Relaxed structures: FeCo2Ir2ZnGa2

In FeCo2Ir2ZnGa2, every Fe atom was replaced by Cr, Mn, Ni or Ru. Each began in the structure of FeCo2Ir2ZnGa2, and the atoms and the lattice relaxed within its symmetry.

FeCo2Ir2ZnGa2 (P4mm), spin-polarized, relaxed in BEEF-vdW (VASP):
{"group": "P4mm", "cell": {"a": 4.21, "c": 5.888}, "sites": [["Co", "2c", 0, 0.5, 0.2446], ["Fe", "1a", 0, 0, 0.024], ["Ga", "1a", 0, 0, 0.4853], ["Ga", "1b", 0.5, 0.5, 0.0127], ["Ir", "2c", 0, 0.5, 0.753], ["Zn", "1b", 0.5, 0.5, 0.4829]]}

FeCo2Ir2ZnGa2 (P4mm), spin-polarized, relaxed in HSE06 (our DFT code):
{"group": "P4mm", "cell": {"a": 4.163, "c": 5.983}, "sites": [["Co", "2c", 0, 0.5, 0.2437], ["Fe", "1a", 0, 0, 0.0234], ["Ga", "1a", 0, 0, 0.4907], ["Ga", "1b", 0.5, 0.5, 0.0065], ["Ir", "2c", 0, 0.5, 0.7533], ["Zn", "1b", 0.5, 0.5, 0.4855]]}

FeCo2Ir2ZnGa2 (P4mm), spin-polarized, relaxed in HISS (our DFT code) (doubtful):
{"group": "P4mm", "cell": {"a": 4.185, "c": 6.039}, "sites": [["Co", "2c", 0, 0.5, 0.2461], ["Fe", "1a", 0, 0, 0.0135], ["Ga", "1a", 0, 0, 0.4971], ["Ga", "1b", 0.5, 0.5, 0.9974], ["Ir", "2c", 0, 0.5, 0.7537], ["Zn", "1b", 0.5, 0.5, 0.4925]]}

CrCo2Ir2ZnGa2 (P4mm), spin-polarized, relaxed in PBEsol (our DFT code):
{"group": "P4mm", "cell": {"a": 4.144, "c": 5.787}, "sites": [["Co", "2c", 0, 0.5, 0.2473], ["Cr", "1a", 0, 0, 0.0167], ["Ga", "1a", 0, 0, 0.4781], ["Ga", "1b", 0.5, 0.5, 0.0198], ["Ir", "2c", 0, 0.5, 0.7541], ["Zn", "1b", 0.5, 0.5, 0.4825]]}

CrCo2Ir2ZnGa2 (P4mm), spin-polarized, relaxed in BEEF-vdW (VASP):
{"group": "P4mm", "cell": {"a": 4.212, "c": 5.889}, "sites": [["Co", "2c", 0, 0.5, 0.2474], ["Cr", "1a", 0, 0, 0.0155], ["Ga", "1a", 0, 0, 0.479], ["Ga", "1b", 0.5, 0.5, 0.0186], ["Ir", "2c", 0, 0.5, 0.7547], ["Zn", "1b", 0.5, 0.5, 0.4827]]}

CrCo2Ir2ZnGa2 (P4mm), spin-polarized, relaxed in HSE06 (our DFT code) (doubtful):
{"group": "P4mm", "cell": {"a": 4.21, "c": 5.944}, "sites": [["Co", "2c", 0, 0.5, 0.2516], ["Cr", "1a", 0, 0, 0.0083], ["Ga", "1a", 0, 0, 0.4807], ["Ga", "1b", 0.5, 0.5, 0.0125], ["Ir", "2c", 0, 0.5, 0.7539], ["Zn", "1b", 0.5, 0.5, 0.4876]]}

CrCo2Ir2ZnGa2 (P4mm), spin-polarized, relaxed in HISS (our DFT code) (doubtful):
{"group": "P4mm", "cell": {"a": 4.196, "c": 6.278}, "sites": [["Co", "2c", 0, 0.5, 0.2601], ["Cr", "1a", 0, 0, 0.0025], ["Ga", "1a", 0, 0, 0.505], ["Ga", "1b", 0.5, 0.5, 0.986], ["Ir", "2c", 0, 0.5, 0.7442], ["Zn", "1b", 0.5, 0.5, 0.4979]]}

MnCo2Ir2ZnGa2 (P4mm), spin-polarized, relaxed in PBEsol (our DFT code):
{"group": "P4mm", "cell": {"a": 4.14, "c": 5.789}, "sites": [["Co", "2c", 0, 0.5, 0.2469], ["Ga", "1a", 0, 0, 0.4797], ["Ga", "1b", 0.5, 0.5, 0.0181], ["Ir", "2c", 0, 0.5, 0.7537], ["Mn", "1a", 0, 0, 0.018], ["Zn", "1b", 0.5, 0.5, 0.4828]]}

MnCo2Ir2ZnGa2 (P4mm), spin-polarized, relaxed in BEEF-vdW (VASP):
{"group": "P4mm", "cell": {"a": 4.213, "c": 5.904}, "sites": [["Co", "2c", 0, 0.5, 0.248], ["Ga", "1a", 0, 0, 0.4814], ["Ga", "1b", 0.5, 0.5, 0.016], ["Ir", "2c", 0, 0.5, 0.7527], ["Mn", "1a", 0, 0, 0.0182], ["Zn", "1b", 0.5, 0.5, 0.4831]]}

MnCo2Ir2ZnGa2 (P4mm), spin-polarized, relaxed in HSE06 (our DFT code) (doubtful):
{"group": "P4mm", "cell": {"a": 4.186, "c": 6.046}, "sites": [["Co", "2c", 0, 0.5, 0.2532], ["Ga", "1a", 0, 0, 0.4899], ["Ga", "1b", 0.5, 0.5, 0.0054], ["Ir", "2c", 0, 0.5, 0.7478], ["Mn", "1a", 0, 0, 0.016], ["Zn", "1b", 0.5, 0.5, 0.4866]]}

MnCo2Ir2ZnGa2 (P4mm), spin-polarized, relaxed in HISS (our DFT code) (doubtful):
{"group": "P4mm", "cell": {"a": 4.225, "c": 6.156}, "sites": [["Co", "2c", 0, 0.5, 0.2579], ["Ga", "1a", 0, 0, 0.5046], ["Ga", "1b", 0.5, 0.5, 0.9889], ["Ir", "2c", 0, 0.5, 0.7455], ["Mn", "1a", 0, 0, 0.0051], ["Zn", "1b", 0.5, 0.5, 0.4946]]}

NiCo2Ir2ZnGa2 (P4mm), spin-polarized, relaxed in PBEsol (our DFT code):
{"group": "P4mm", "cell": {"a": 4.134, "c": 5.737}, "sites": [["Co", "2c", 0, 0.5, 0.2443], ["Ga", "1a", 0, 0, 0.4816], ["Ga", "1b", 0.5, 0.5, 0.0156], ["Ir", "2c", 0, 0.5, 0.7553], ["Ni", "1a", 0, 0, 0.0202], ["Zn", "1b", 0.5, 0.5, 0.4833]]}

NiCo2Ir2ZnGa2 (P4mm), spin-polarized, relaxed in BEEF-vdW (VASP):
{"group": "P4mm", "cell": {"a": 4.207, "c": 5.847}, "sites": [["Co", "2c", 0, 0.5, 0.2441], ["Ga", "1a", 0, 0, 0.4844], ["Ga", "1b", 0.5, 0.5, 0.013], ["Ir", "2c", 0, 0.5, 0.7549], ["Ni", "1a", 0, 0, 0.0212], ["Zn", "1b", 0.5, 0.5, 0.4835]]}

NiCo2Ir2ZnGa2 (P4mm), spin-polarized, relaxed in HSE06 (our DFT code) (doubtful):
{"group": "P4mm", "cell": {"a": 4.192, "c": 5.905}, "sites": [["Co", "2c", 0, 0.5, 0.2401], ["Ga", "1a", 0, 0, 0.4986], ["Ga", "1b", 0.5, 0.5, 0.9955], ["Ir", "2c", 0, 0.5, 0.7522], ["Ni", "1a", 0, 0, 0.0328], ["Zn", "1b", 0.5, 0.5, 0.4885]]}

NiCo2Ir2ZnGa2 (P4mm), spin-polarized, relaxed in HISS (our DFT code) (doubtful):
{"group": "P4mm", "cell": {"a": 4.176, "c": 5.914}, "sites": [["Co", "2c", 0, 0.5, 0.2408], ["Ga", "1a", 0, 0, 0.5008], ["Ga", "1b", 0.5, 0.5, 0.9926], ["Ir", "2c", 0, 0.5, 0.7518], ["Ni", "1a", 0, 0, 0.0312], ["Zn", "1b", 0.5, 0.5, 0.4902]]}

RuCo2Ir2ZnGa2 (P4mm), spin-polarized, relaxed in PBEsol (our DFT code):
{"group": "P4mm", "cell": {"a": 4.201, "c": 5.837}, "sites": [["Co", "2c", 0, 0.5, 0.2487], ["Ga", "1a", 0, 0, 0.4861], ["Ga", "1b", 0.5, 0.5, 0.0096], ["Ir", "2c", 0, 0.5, 0.7464], ["Ru", "1a", 0, 0, 0.0312], ["Zn", "1b", 0.5, 0.5, 0.4828]]}

RuCo2Ir2ZnGa2 (P4mm), spin-polarized, relaxed in BEEF-vdW (VASP):
{"group": "P4mm", "cell": {"a": 4.273, "c": 5.949}, "sites": [["Co", "2c", 0, 0.5, 0.2483], ["Ga", "1a", 0, 0, 0.4886], ["Ga", "1b", 0.5, 0.5, 0.0067], ["Ir", "2c", 0, 0.5, 0.746], ["Ru", "1a", 0, 0, 0.0327], ["Zn", "1b", 0.5, 0.5, 0.4832]]}

RuCo2Ir2ZnGa2 (P4mm), spin-polarized, relaxed in HSE06 (our DFT code):
{"group": "P4mm", "cell": {"a": 4.206, "c": 6.038}, "sites": [["Co", "2c", 0, 0.5, 0.2483], ["Ga", "1a", 0, 0, 0.4921], ["Ga", "1b", 0.5, 0.5, 0.9975], ["Ir", "2c", 0, 0.5, 0.7458], ["Ru", "1a", 0, 0, 0.0327], ["Zn", "1b", 0.5, 0.5, 0.4895]]}

RuCo2Ir2ZnGa2 (P4mm), spin-polarized, relaxed in HISS (our DFT code):
{"group": "P4mm", "cell": {"a": 4.177, "c": 6.105}, "sites": [["Co", "2c", 0, 0.5, 0.25], ["Ga", "1a", 0, 0, 0.4928], ["Ga", "1b", 0.5, 0.5, 0.9957], ["Ir", "2c", 0, 0.5, 0.7454], ["Ru", "1a", 0, 0, 0.0293], ["Zn", "1b", 0.5, 0.5, 0.4914]]}
